Relaxed structures: K2MgH4

Films of K2MgH4 with (001) faces were cut to different thicknesses. Each has the bulk's composition, and bare surfaces. The in-plane lattice was held at the bulk's, and all atoms relaxed.

K2MgH4 (I4/mmm), relaxed in BEEF-vdW (VASP):
{"group": "I4/mmm", "cell": {"a": 4.069, "c": 13.753}, "sites": [["H", "4c", 0, 0.5, 0], ["H", "4e", 0, 0, 0.1473], ["K", "4e", 0, 0, 0.355], ["Mg", "2a", 0, 0, 0]]}

K2MgH4 (I4/mmm), relaxed in PBEsol+D3(BJ) (SIESTA):
{"group": "I4/mmm", "cell": {"a": 3.947, "c": 13.144}, "sites": [["H", "4c", 0, 0.5, 0], ["H", "4e", 0, 0, 0.1516], ["K", "4e", 0, 0, 0.3548], ["Mg", "2a", 0, 0, 0]]}

The (001) surface of K2MgH4 (I4/mmm), 6.7 Å film, relaxed in HSE06 (VASP):
7
Lattice="4.0193 0 0 0 4.0193 0 0 0 16.9954" pbc="T T F"
K 0 0 6.546
H 2.01 2.01 6.503
H 2.01 0 8.498
H 0 2.01 8.498
Mg 2.01 2.01 8.498
K 0 0 10.45
H 2.01 2.01 10.492

The (001) surface of K2MgH4 (I4/mmm), 6.7 Å film, relaxed in PBEsol (VASP):
7
Lattice="3.9897 0 0 0 3.9897 0 0 0 16.9954" pbc="T T F"
H 1.995 1.995 6.504
K 0 0 6.56
H 1.995 0 8.498
H 0 1.995 8.498
Mg 1.995 1.995 8.498
K 0 0 10.435
H 1.995 1.995 10.491

The (001) surface of K2MgH4 (I4/mmm), 6.7 Å film, relaxed in r2SCAN (VASP):
7
Lattice="4.0041 0 0 0 4.0041 0 0 0 16.9954" pbc="T T F"
K 0 0 6.543
H 2.002 2.002 6.504
H 2.002 0 8.498
H 0 2.002 8.498
Mg 2.002 2.002 8.498
K 0 0 10.452
H 2.002 2.002 10.492

The (001) surface of K2MgH4 (I4/mmm), 6.7 Å film, relaxed in BEEF-vdW (VASP):
7
Lattice="4.0699 0 0 0 4.0699 0 0 0 16.9954" pbc="T T F"
K 0 0 6.492
H 2.035 2.035 6.472
H 2.035 0 8.498
H 0 2.035 8.498
Mg 2.035 2.035 8.498
K 0 0 10.503
H 2.035 2.035 10.524

The (001) surface of K2MgH4 (I4/mmm), 6.7 Å film, relaxed in PBEsol+D3(BJ) (SIESTA):
7
Lattice="3.9472 0 0 0 3.9472 0 0 0 16.9954" pbc="T T F"
H 1.974 1.974 6.484
K 0 0 6.563
H 1.974 0 8.498
H 0 1.974 8.498
Mg 1.974 1.974 8.498
K 0 0 10.432
H 1.974 1.974 10.511

The (001) surface of K2MgH4 (I4/mmm), 13.4 Å film, relaxed in BEEF-vdW (VASP):
14
Lattice="4.0699 0 0 0 4.0699 0 0 0 23.704" pbc="T T F"
K 0 0 6.393
H 2.035 2.035 6.369
H 2.035 0 8.397
H 0 2.035 8.397
Mg 2.035 2.035 8.394
K 0 0 10.401
H 2.035 2.035 10.428
H 0 0 13.276
K 2.035 2.035 13.303
Mg 0 0 15.31
H 2.035 0 15.307
H 0 2.035 15.307
H 0 0 17.335
K 2.035 2.035 17.311

The (001) surface of K2MgH4 (I4/mmm), 13.4 Å film, relaxed in PBEsol+D3(BJ) (SIESTA):
14
Lattice="3.9472 0 0 0 3.9472 0 0 0 23.704" pbc="T T F"
H 1.974 1.974 6.536
K 0 0 6.625
H 1.974 0 8.548
H 0 1.974 8.548
Mg 1.974 1.974 8.543
K 0 0 10.472
H 1.974 1.974 10.545
H 0 0 13.159
K 1.974 1.974 13.232
Mg 0 0 15.161
H 1.974 0 15.156
H 0 1.974 15.156
K 1.974 1.974 17.079
H 0 0 17.168

The (001) surface of K2MgH4 (I4/mmm), 20.1 Å film, relaxed in HSE06 (VASP):
21
Lattice="4.0193 0 0 0 4.0193 0 0 0 30.4126" pbc="T T F"
H 2.01 2.01 6.428
K 0 0 6.472
H 2.01 0 8.424
H 0 2.01 8.424
Mg 2.01 2.01 8.42
K 0 0 10.375
H 2.01 2.01 10.422
H 0 0 13.208
K 2.01 2.01 13.256
Mg 0 0 15.206
H 2.01 0 15.206
H 0 2.01 15.206
H 0 0 17.205
K 2.01 2.01 17.156
K 0 0 20.038
H 2.01 2.01 19.991
H 2.01 0 21.989
H 0 2.01 21.989
Mg 2.01 2.01 21.993
K 0 0 23.94
H 2.01 2.01 23.984

The (001) surface of K2MgH4 (I4/mmm), 20.1 Å film, relaxed in r2SCAN (VASP):
21
Lattice="4.0041 0 0 0 4.0041 0 0 0 30.4126" pbc="T T F"
H 2.002 2.002 6.429
K 0 0 6.47
H 2.002 0 8.423
H 0 2.002 8.423
Mg 2.002 2.002 8.422
K 0 0 10.378
H 2.002 2.002 10.424
H 0 0 13.205
K 2.002 2.002 13.253
Mg 0 0 15.206
H 2.002 0 15.206
H 0 2.002 15.206
H 0 0 17.207
K 2.002 2.002 17.16
K 0 0 20.035
H 2.002 2.002 19.988
H 2.002 0 21.989
H 0 2.002 21.989
Mg 2.002 2.002 21.991
K 0 0 23.942
H 2.002 2.002 23.983

The (001) surface of K2MgH4 (I4/mmm), 20.1 Å film, relaxed in BEEF-vdW (VASP):
21
Lattice="4.0699 0 0 0 4.0699 0 0 0 30.4126" pbc="T T F"
K 0 0 6.335
H 2.035 2.035 6.313
H 2.035 0 8.34
H 0 2.035 8.34
Mg 2.035 2.035 8.34
K 0 0 10.337
H 2.035 2.035 10.367
H 0 0 13.181
K 2.035 2.035 13.214
Mg 0 0 15.206
H 2.035 0 15.206
H 0 2.035 15.206
H 0 0 17.231
K 2.035 2.035 17.199
H 2.035 2.035 20.046
K 0 0 20.076
H 2.035 0 22.072
H 0 2.035 22.072
Mg 2.035 2.035 22.073
K 0 0 24.078
H 2.035 2.035 24.1

The (001) surface of K2MgH4 (I4/mmm), 20.1 Å film, relaxed in PBEsol+D3(BJ) (SIESTA):
21
Lattice="3.9472 0 0 0 3.9472 0 0 0 30.4126" pbc="T T F"
H 1.974 1.974 6.604
K 0 0 6.693
H 1.974 0 8.615
H 0 1.974 8.615
Mg 1.974 1.974 8.611
K 0 0 10.538
H 1.974 1.974 10.612
H 0 0 13.214
K 1.974 1.974 13.296
Mg 0 0 15.206
H 1.974 0 15.206
H 0 1.974 15.206
K 1.974 1.974 17.116
H 0 0 17.199
H 1.974 1.974 19.801
K 0 0 19.874
H 1.974 0 21.797
H 0 1.974 21.797
Mg 1.974 1.974 21.801
K 0 0 23.719
H 1.974 1.974 23.809
